Relaxed structures: Al5As2Sb3

One point defect at a time was put into Al5As2Sb3: Al vacancy (site 1 of 5); Al vacancy (site 5 of 5); As-on-Sb antisite (site 2 of 3). The perfect cell has 40 atoms. Its lattice was held, and the atoms relaxed.

Al5As2Sb3 (R3m), relaxed in r2SCAN:
{"group": "R3m", "cell": {"a": 4.23, "c": 51.83}, "sites": [["Al", "3a", 0, 0, 0.1999], ["Al", "3a", 0, 0, 0.4016], ["Al", "3a", 0, 0, 0.595], ["Al", "3a", 0, 0, 0.8049], ["Al", "3a", 0, 0, 0.9983], ["As", "3a", 0, 0, 0.1523], ["As", "3a", 0, 0, 0.5474], ["Sb", "3a", 0, 0, 0.3502], ["Sb", "3a", 0, 0, 0.7534], ["Sb", "3a", 0, 0, 0.947]]}

Al5As2Sb3 (R3m), relaxed in r2SCAN+D3(BJ)-ATM:
{"group": "R3m", "cell": {"a": 4.213, "c": 51.638}, "sites": [["Al", "3a", 0, 0, 0.1999], ["Al", "3a", 0, 0, 0.4016], ["Al", "3a", 0, 0, 0.595], ["Al", "3a", 0, 0, 0.8049], ["Al", "3a", 0, 0, 0.9983], ["As", "3a", 0, 0, 0.1523], ["As", "3a", 0, 0, 0.5474], ["Sb", "3a", 0, 0, 0.3502], ["Sb", "3a", 0, 0, 0.7535], ["Sb", "3a", 0, 0, 0.947]]}

A neutral Al vacancy (site 1 of 5) in Al5As2Sb3 (R3m), 40-atom cell, spin-polarized, relaxed in r2SCAN:
{"group": "R3m", "cell": {"a": 8.459, "c": 51.83}, "sites": [["Al", "3a", 0, 0, 0.1963], ["Al", "3a", 0, 0, 0.4051], ["Al", "3a", 0, 0, 0.5982], ["Al", "3a", 0, 0, 0.7996], ["Al", "9b", 0.0005, 0.5003, 0.8001], ["Al", "9b", 0.0033, 0.5016, 0.6], ["Al", "9b", 0.0058, 0.5029, 0.0003], ["Al", "9b", 0.1668, 0.3337, 0.5286], ["Al", "9b", 0.167, 0.3339, 0.7376], ["As", "3a", 0, 0, 0.4526], ["As", "3a", 0, 0, 0.8473], ["As", "9b", 0.001, 0.5005, 0.8478], ["As", "9b", 0.1674, 0.3347, 0.7854], ["Sb", "3a", 0, 0, 0.0509], ["Sb", "3a", 0, 0, 0.2483], ["Sb", "3a", 0, 0, 0.6497], ["Sb", "9b", 0.0005, 0.5003, 0.0521], ["Sb", "9b", 0.034, 0.517, 0.6515], ["Sb", "9b", 0.1674, 0.3349, 0.58]]}

A neutral Al vacancy (site 1 of 5) in Al5As2Sb3 (R3m), 40-atom cell, spin-polarized, relaxed in PBEsol (doubtful):
{"group": "R3m", "cell": {"a": 8.441, "c": 51.687}, "sites": [["Al", "3a", 0, 0, 0.2009], ["Al", "3a", 0, 0, 0.4012], ["Al", "3a", 0, 0, 0.5952], ["Al", "3a", 0, 0, 0.8037], ["Al", "9b", 0.0007, 0.5004, 0.8049], ["Al", "9b", 0.0143, 0.5072, 0.5959], ["Al", "9b", 0.1672, 0.3343, 0.5333], ["Al", "9b", 0.168, 0.336, 0.7324], ["Al", "9b", 0.1717, 0.3434, 0.3331], ["As", "3a", 0, 0, 0.1529], ["As", "3a", 0, 0, 0.5473], ["As", "9b", 0.0017, 0.5008, 0.548], ["As", "9b", 0.1672, 0.3343, 0.4854], ["Sb", "3a", 0, 0, 0.3497], ["Sb", "3a", 0, 0, 0.7516], ["Sb", "3a", 0, 0, 0.9541], ["Sb", "9b", 0.0026, 0.5013, 0.7532], ["Sb", "9b", 0.0027, 0.5013, 0.9478], ["Sb", "9b", 0.1898, 0.3797, 0.681]]}

A neutral Al vacancy (site 1 of 5) in Al5As2Sb3 (R3m), 40-atom cell, spin-polarized, relaxed in r2SCAN+D3(BJ)-ATM:
{"group": "R3m", "cell": {"a": 8.425, "c": 51.638}, "sites": [["Al", "3a", 0, 0, 0.1962], ["Al", "3a", 0, 0, 0.4051], ["Al", "3a", 0, 0, 0.5985], ["Al", "3a", 0, 0, 0.7993], ["Al", "9b", 0.0008, 0.5004, 0.8001], ["Al", "9b", 0.0033, 0.5016, 0.6003], ["Al", "9b", 0.0065, 0.5032, 0.0006], ["Al", "9b", 0.1669, 0.3339, 0.5285], ["Al", "9b", 0.1686, 0.3373, 0.7374], ["As", "3a", 0, 0, 0.4527], ["As", "3a", 0, 0, 0.8471], ["As", "9b", 0.0011, 0.5005, 0.8478], ["As", "9b", 0.1675, 0.335, 0.7853], ["Sb", "3a", 0, 0, 0.0494], ["Sb", "3a", 0, 0, 0.2483], ["Sb", "3a", 0, 0, 0.6499], ["Sb", "9b", 0.0002, 0.5001, 0.0522], ["Sb", "9b", 0.0359, 0.5179, 0.6518], ["Sb", "9b", 0.1675, 0.3351, 0.58]]}

A neutral Al vacancy (site 5 of 5) in Al5As2Sb3 (R3m), 40-atom cell, spin-polarized, relaxed in r2SCAN:
{"group": "R3m", "cell": {"a": 8.459, "c": 51.83}, "sites": [["Al", "3a", 0, 0, 0.0994], ["Al", "3a", 0, 0, 0.2997], ["Al", "3a", 0, 0, 0.5018], ["Al", "3a", 0, 0, 0.6945], ["Al", "9b", 0.0004, 0.5002, 0.6948], ["Al", "9b", 0.0013, 0.5007, 0.2991], ["Al", "9b", 0.0022, 0.5011, 0.5033], ["Al", "9b", 0.0049, 0.5025, 0.9041], ["Al", "9b", 0.1667, 0.3334, 0.4318], ["As", "3a", 0, 0, 0.3474], ["As", "3a", 0, 0, 0.9534], ["As", "9b", 0.0004, 0.5002, 0.9519], ["As", "9b", 0.167, 0.334, 0.6804], ["Sb", "3a", 0, 0, 0.151], ["Sb", "3a", 0, 0, 0.553], ["Sb", "3a", 0, 0, 0.7461], ["Sb", "9b", 0.0013, 0.5006, 0.7464], ["Sb", "9b", 0.0314, 0.5157, 0.5546], ["Sb", "9b", 0.1674, 0.3349, 0.4831]]}

A neutral Al vacancy (site 5 of 5) in Al5As2Sb3 (R3m), 40-atom cell, spin-polarized, relaxed in PBEsol (doubtful):
{"group": "R3m", "cell": {"a": 8.441, "c": 51.687}, "sites": [["Al", "3a", 0, 0, 0.3062], ["Al", "3a", 0, 0, 0.4979], ["Al", "3a", 0, 0, 0.7007], ["Al", "3a", 0, 0, 0.9], ["Al", "9b", 0.0005, 0.5002, 0.9015], ["Al", "9b", 0.008, 0.504, 0.7016], ["Al", "9b", 0.1672, 0.3344, 0.6389], ["Al", "9b", 0.1682, 0.3365, 0.829], ["Al", "9b", 0.1708, 0.3416, 0.4291], ["As", "3a", 0, 0, 0.0511], ["As", "3a", 0, 0, 0.6526], ["As", "9b", 0.0004, 0.5002, 0.0479], ["As", "9b", 0.0011, 0.5005, 0.6532], ["Sb", "3a", 0, 0, 0.2542], ["Sb", "3a", 0, 0, 0.4466], ["Sb", "3a", 0, 0, 0.8482], ["Sb", "9b", 0.0026, 0.5013, 0.85], ["Sb", "9b", 0.1677, 0.3355, 0.5869], ["Sb", "9b", 0.1896, 0.3793, 0.7777]]}

A neutral Al vacancy (site 5 of 5) in Al5As2Sb3 (R3m), 40-atom cell, spin-polarized, relaxed in r2SCAN+D3(BJ)-ATM:
{"group": "R3m", "cell": {"a": 8.425, "c": 51.638}, "sites": [["Al", "3a", 0, 0, 0.0996], ["Al", "3a", 0, 0, 0.2997], ["Al", "3a", 0, 0, 0.5017], ["Al", "3a", 0, 0, 0.6943], ["Al", "9b", 0.0006, 0.5003, 0.6947], ["Al", "9b", 0.0009, 0.5005, 0.299], ["Al", "9b", 0.0029, 0.5015, 0.5035], ["Al", "9b", 0.0055, 0.5027, 0.9041], ["Al", "9b", 0.1668, 0.3335, 0.4317], ["As", "3a", 0, 0, 0.3475], ["As", "3a", 0, 0, 0.953], ["As", "9b", 0.0005, 0.5002, 0.9519], ["As", "9b", 0.1671, 0.3342, 0.6803], ["Sb", "3a", 0, 0, 0.1514], ["Sb", "3a", 0, 0, 0.553], ["Sb", "3a", 0, 0, 0.746], ["Sb", "9b", 0.0017, 0.5008, 0.7464], ["Sb", "9b", 0.0349, 0.5174, 0.5548], ["Sb", "9b", 0.1675, 0.3351, 0.4831]]}

A neutral As-on-Sb antisite (site 2 of 3) in Al5As2Sb3 (R3m), 40-atom cell, relaxed in r2SCAN:
{"group": "R3m", "cell": {"a": 8.459, "c": 51.83}, "sites": [["Al", "3a", 0, 0, 0.1978], ["Al", "3a", 0, 0, 0.4057], ["Al", "3a", 0, 0, 0.5984], ["Al", "3a", 0, 0, 0.8], ["Al", "3a", 0, 0, 0.9999], ["Al", "9b", 0.0005, 0.5003, 0.1954], ["Al", "9b", 0.0009, 0.5005, 0.0017], ["Al", "9b", 0.002, 0.501, 0.8007], ["Al", "9b", 0.1675, 0.335, 0.7381], ["Al", "9b", 0.1745, 0.3491, 0.9305], ["As", "3a", 0, 0, 0.2465], ["As", "3a", 0, 0, 0.4535], ["As", "3a", 0, 0, 0.8477], ["As", "9b", 0.0027, 0.5013, 0.8485], ["As", "9b", 0.1671, 0.3342, 0.7859], ["Sb", "3a", 0, 0, 0.0518], ["Sb", "3a", 0, 0, 0.65], ["Sb", "9b", 0.0009, 0.5005, 0.0532], ["Sb", "9b", 0.1671, 0.3342, 0.5801], ["Sb", "9b", 0.1684, 0.3369, 0.9822]]}

A neutral As-on-Sb antisite (site 2 of 3) in Al5As2Sb3 (R3m), 40-atom cell, relaxed in PBEsol:
{"group": "R3m", "cell": {"a": 8.441, "c": 51.687}, "sites": [["Al", "3a", 0, 0, 0.0002], ["Al", "3a", 0, 0, 0.2001], ["Al", "3a", 0, 0, 0.4016], ["Al", "3a", 0, 0, 0.5942], ["Al", "3a", 0, 0, 0.8022], ["Al", "9b", 0.002, 0.501, 0.5952], ["Al", "9b", 0.0159, 0.5079, 0.4028], ["Al", "9b", 0.1669, 0.3338, 0.138], ["Al", "9b", 0.1672, 0.3343, 0.3316], ["Al", "9b", 0.1677, 0.3355, 0.5327], ["As", "3a", 0, 0, 0.1523], ["As", "3a", 0, 0, 0.5463], ["As", "3a", 0, 0, 0.7536], ["As", "9b", 0.0009, 0.5004, 0.5474], ["As", "9b", 0.1681, 0.3361, 0.4848], ["Sb", "3a", 0, 0, 0.35], ["Sb", "3a", 0, 0, 0.9484], ["Sb", "9b", 0.001, 0.5005, 0.7532], ["Sb", "9b", 0.0038, 0.5019, 0.3512], ["Sb", "9b", 0.1672, 0.3344, 0.2801]]}

A neutral As-on-Sb antisite (site 2 of 3) in Al5As2Sb3 (R3m), 40-atom cell, relaxed in r2SCAN+D3(BJ)-ATM:
{"group": "R3m", "cell": {"a": 8.425, "c": 51.638}, "sites": [["Al", "3a", 0, 0, 0.1978], ["Al", "3a", 0, 0, 0.4058], ["Al", "3a", 0, 0, 0.5984], ["Al", "3a", 0, 0, 0.8], ["Al", "3a", 0, 0, 0.9999], ["Al", "9b", 0.0005, 0.5003, 0.1954], ["Al", "9b", 0.001, 0.5005, 0.0017], ["Al", "9b", 0.0021, 0.501, 0.8007], ["Al", "9b", 0.1676, 0.3351, 0.7382], ["Al", "9b", 0.1746, 0.3492, 0.9305], ["As", "3a", 0, 0, 0.2464], ["As", "3a", 0, 0, 0.4536], ["As", "3a", 0, 0, 0.8477], ["As", "9b", 0.0028, 0.5014, 0.8485], ["As", "9b", 0.1671, 0.3342, 0.7859], ["Sb", "3a", 0, 0, 0.0517], ["Sb", "3a", 0, 0, 0.65], ["Sb", "9b", 0.001, 0.5005, 0.0532], ["Sb", "9b", 0.1671, 0.3342, 0.5801], ["Sb", "9b", 0.1685, 0.3369, 0.9821]]}
